Tetragonal La2TiAlS6 from first principles

La2TiAlS6 was built from La2TiAlO6 (P4/mmm; itself made from LaAlO3 by substitution) by replacing O by S.

We optimised the atoms and lattice with plane-wave PBEsol in VASP, keeping the symmetry. For comparison we relaxed it with the machine-learned potential MACE-MPA-0 and PBE (our DFT code).

Computing times, on virtual CPUs of a shared Intel Xeon (Granite Rapids) server
Method | k-points | One run
PBEsol (VASP) | 7×7×4 | not given
PBE (our DFT code) | 7×7×4 | 23 s on 1 CPU
r2SCAN (our DFT code) | 7×7×4 | 5.2 min on 1 CPU
MACE-MPA-0 | n/a | under 1 s on 1 CPU
One run is the wall time to compute the 10-atom cell from scratch, at fixed geometry with those k-points, plus any analysis of its bands, orbitals and charges, which differs between methods.

A machine-learned potential finds that this structure, once disturbed, distorts and gains at least 210 meV per atom. The density of states is a broadened average over interpolated bands, and can be 20% or more from the value at the Fermi level itself. The formation energy's elemental references include the S8 molecule.

Method | Formation energy (eV/atom) | Volume per atom (Å³) | Density of states at E_F (states/eV per atom)
PBEsol | −1.554 | 19.95 | 0.43
MACE-MPA-0 | −1.505 | 20.79 | n/a
PBE | −1.497 | 20.77 | 0.48

It has no band gap in PBEsol.

At 0 K, MACE-MPA-0 finds it unstable, with imaginary vibration at the zone centre (down to 72i cm⁻¹).

data_La2TiAlS6
_symmetry_space_group_name_H-M 'P4/mmm'
_symmetry_Int_Tables_number 123
_cell_length_a 4.632
_cell_length_b 4.632
_cell_length_c 9.299
_cell_angle_alpha 90
_cell_angle_beta 90
_cell_angle_gamma 90
loop_
_atom_site_label
_atom_site_fract_x
_atom_site_fract_y
_atom_site_fract_z
S1 0 0.5 0
S2 0 0 0.2461
S3 0 0.5 0.5
Al1 0 0 0
Ti1 0 0 0.5
La1 0.5 0.5 0.2481